Tetragonal GdCu2P2 from first principles

The starting structure is that of CeRh2P2 (P4/nmm), with Ce replaced by Gd, and Rh replaced by Cu.

VASP relaxed the atoms and the lattice in PBE+U, with PBE PAW potentials (P, Cu, Gd), a 520 eV cutoff, Gaussian smearing of 0.1 eV, U = 6 eV on Gd f and 7×7×3 k-points along the computed cell's own vectors. The spins are collinear and spin–orbit coupling is left out, so no moment has an orbital part. An atom's moment is the part within a sphere round it, so the atoms' moments needn't add up to the cell's. In a test, a search of spin orders like the one below ended with antiparallel spins for three in four known antiferromagnets, and with parallel ones for seven in eight ferromagnets.

Computing times, on virtual CPUs of a shared Intel Xeon server
Method | k-points | Work | Runs | Total CPU time
PBE+U (VASP) | 7×7×3 | 1 cell of 10 atoms, relaxed | 7 | 13 h
A total includes any relaxation, mostly from another method's geometry, and further runs for band edges, spin states, other properties or references, whose cells and meshes can differ.

The PBE+U formation energy is against the pure elements, each relaxed by the same method, and has no fitted corrections. In a test on known compounds, such values lay typically 0.05 eV per atom from measured enthalpies, and over 0.18 in one case of ten. It doesn't show whether the crystal is stable against other compounds.

The crystal is tetragonal, P4/nmm (No. 129, origin choice 1), with a = 4.141 Å, c = 9.385 Å. These and the sites are of the conventional cell, and the computed one has 10 atoms.

Element | Site | Position | Spin moment in PBE+U (μB)
P | 2c | 1/2, 0, 0.1355 | −0.03
P | 2b | 0, 0, 1/2 | −0.02
Cu | 2c | 1/2, 0, 0.3776 | −0.02
Cu | 2a | 0, 0, 0 | −0.02
Gd | 2c | 0, 1/2, 0.2581 | 6.90

Net spin moment of the 10-atom cell: PBE+U gives 14.17 μB
Formation energy: PBE+U gives −0.621 eV/atom
Volume: PBE+U gives 16.10 Å³ per atom

In PBE+U the state given has parallel spins, and no gap or one of under 0.1 eV. Its spins started with sizes of 7 μB on Gd. The crystal was first relaxed from a start with parallel spins, and two other patterns of signs were then tried at that geometry. The first state is the one given. The nearest other had antiparallel spins that cancel, and lay 1 meV per atom of Gd above it. So small a difference leaves the true order open. The relaxation kept the symmetry of the atoms and their starting spins. Any distortions of under 0.02 Å were then averaged out.